Relaxed structures: WMo3O12

The amount of P in WMo3O12 was varied, by putting it in place of one O atom (site 4 of 12) in cells of 64, 32 and 16 atoms. In each cell the atoms and the lattice relaxed.

P substituting for O (site 4 of 12) in WMo3O12 (Pm), 2.08% P, spin-polarized, relaxed in rVV10:
64
Lattice="7.8213 0 -0.0114 3.9107 -7.4551 -0.0057 -3.8876 0 -14.6906" pbc="T T T"
O 0.021 -3.694 -13.952
O 3.931 -0.034 -13.958
O 3.968 -7.451 -13.846
O 3.968 -3.731 -13.846
O 2.073 -1.879 -13.557
O -1.838 -1.849 -13.551
O 2.074 -5.591 -13.524
O 6.005 -5.591 -13.504
W 0.263 -5.591 -13.427
W 4.182 -5.591 -13.31
W 0.263 -1.879 -13.318
W 4.174 -1.848 -13.324
O 4.054 -5.591 -11.6
O 0.15 -1.927 -11.609
O 4.061 -1.801 -11.615
P 0.157 -5.591 -11.205
O 2.121 -7.451 -10.412
O 5.965 -7.447 -10.41
O 2.121 -3.732 -10.412
O 5.965 -3.735 -10.41
Mo 2.241 -3.724 -8.72
Mo 6.132 -3.721 -8.722
Mo -1.67 -0.003 -8.714
Mo 2.222 -0.007 -8.716
O 0.074 -3.719 -8.496
O 3.993 -3.727 -8.457
O 0.082 0 -8.451
O 3.985 -0.009 -8.502
O 1.949 -5.591 -8.188
O 5.871 -5.591 -8.18
O 1.949 -1.868 -8.178
O 5.86 -1.86 -8.184
O 1.965 -3.728 -6.283
O 5.881 -3.725 -6.285
O 1.97 -0.003 -6.279
O 5.875 0 -6.288
O 3.842 -5.591 -6.005
O 7.754 -5.591 -5.981
O -0.068 -1.863 -5.978
O 3.842 -1.865 -5.984
Mo 1.691 -5.591 -5.74
Mo 5.597 -5.591 -5.75
Mo 1.688 -1.866 -5.736
Mo 5.599 -1.862 -5.742
O 5.726 -5.591 -4.064
O 9.675 -5.591 -4.069
O 1.835 -1.87 -4.052
O 5.745 -1.858 -4.058
O 7.692 -7.421 -3.335
O 7.692 -3.762 -3.335
O 3.802 -3.689 -3.341
O -0.109 -0.038 -3.336
Mo 3.646 -3.712 -1.656
Mo -0.265 -0.016 -1.65
Mo 7.558 -7.445 -1.649
Mo 7.558 -3.737 -1.649
O 5.803 -7.441 -1.399
O 1.89 -3.722 -1.416
O 5.803 -3.742 -1.399
O 5.801 -0.006 -1.421
O 3.905 -5.591 -1.165
O 7.837 -1.887 -1.117
O 3.926 -1.841 -1.112
O 7.85 -5.591 -1.05

P substituting for O (site 4 of 12) in WMo3O12 (Pm), 4.17% P, spin-polarized, relaxed in rVV10:
32
Lattice="-3.9189 3.7263 0.0081 3.9189 3.7263 -0.0081 0.0342 3.7263 -15.0438" pbc="T T T"
O 0.056 3.686 -14.362
O 0.056 7.493 -14.362
O -1.782 5.589 -13.917
O 2.08 5.589 -13.939
W 0.278 5.589 -13.813
W 0.305 9.316 -13.768
O 0.146 9.316 -12.058
P 0.18 5.589 -11.578
O -1.83 7.441 -10.494
O 2.089 7.464 -10.502
Mo -1.677 7.454 -8.799
Mo 2.242 7.451 -8.807
O 0.081 3.705 -8.574
O 0.081 7.474 -8.574
O -1.939 5.589 -8.262
O 1.937 5.589 -8.279
O -1.946 3.726 -6.374
O 1.973 3.727 -6.383
O -0.067 1.863 -6.095
O -0.066 5.589 -6.056
Mo -2.233 5.589 -5.828
Mo 1.691 5.589 -5.832
O 1.864 5.589 -4.151
O -2.106 5.589 -4.144
O -0.117 3.761 -3.426
O -0.117 7.418 -3.426
Mo -0.268 3.736 -1.739
Mo -0.268 7.443 -1.739
O 1.897 3.692 -1.506
O -2.022 3.761 -1.498
O -0.019 1.863 -1.235
O 0.05 5.589 -1.183

P substituting for O (site 4 of 12) in WMo3O12 (Pm), 8.33% P, spin-polarized, relaxed in rVV10:
16
Lattice="0 -3.6919 0 -3.8824 0 0.0163 0.0706 0 -15.8337" pbc="T T T"
O -3.762 0 -15.271
O -1.784 -1.846 -14.725
W -3.688 -1.846 -14.645
P -3.738 -1.846 -12.369
O -1.825 0 -10.818
Mo -1.69 0 -9.114
O -3.798 0 -8.886
O -1.929 -1.846 -8.567
O -1.908 0 -6.666
O -0.039 -1.846 -6.343
Mo -2.148 -1.846 -6.075
O -2.026 -1.846 -4.391
O -0.08 0 -3.641
Mo -0.194 0 -1.953
O -1.954 0 -1.673
O -3.814 -1.846 -1.384
